Relaxed structures: Ir6ZnAl5

In Ir6ZnAl5, every Zn atom was replaced by Li or Cd. Each began in the structure of Ir6ZnAl5, and the atoms and the lattice relaxed within its symmetry.

Ir6ZnAl5 (Cmmm), relaxed in PBEsol (VASP):
{"group": "Cmmm", "cell": {"a": 4.226, "b": 12.685, "c": 5.978}, "sites": [["Al", "2c", 0, 0.5, 0.5], ["Al", "4i", 0, 0.165, 0], ["Al", "4j", 0, 0.167, 0.5], ["Ir", "4k", 0, 0, 0.2535], ["Ir", "8n", 0, 0.3319, 0.2508], ["Zn", "2b", 0, 0.5, 0]]}

Ir6LiAl5 (Cmmm), relaxed in PBEsol (VASP):
{"group": "Cmmm", "cell": {"a": 4.195, "b": 12.581, "c": 5.96}, "sites": [["Al", "2c", 0, 0.5, 0.5], ["Al", "4i", 0, 0.1626, 0], ["Al", "4j", 0, 0.1675, 0.5], ["Ir", "4k", 0, 0, 0.2518], ["Ir", "8n", 0, 0.3326, 0.2489], ["Li", "2b", 0, 0.5, 0]]}

Ir6CdAl5 (Cmmm), relaxed in PBEsol (VASP):
{"group": "Cmmm", "cell": {"a": 4.271, "b": 12.838, "c": 6.078}, "sites": [["Al", "2c", 0, 0.5, 0.5], ["Al", "4i", 0, 0.1654, 0], ["Al", "4j", 0, 0.1666, 0.5], ["Cd", "2b", 0, 0.5, 0], ["Ir", "4k", 0, 0, 0.2643], ["Ir", "8n", 0, 0.3283, 0.2554]]}
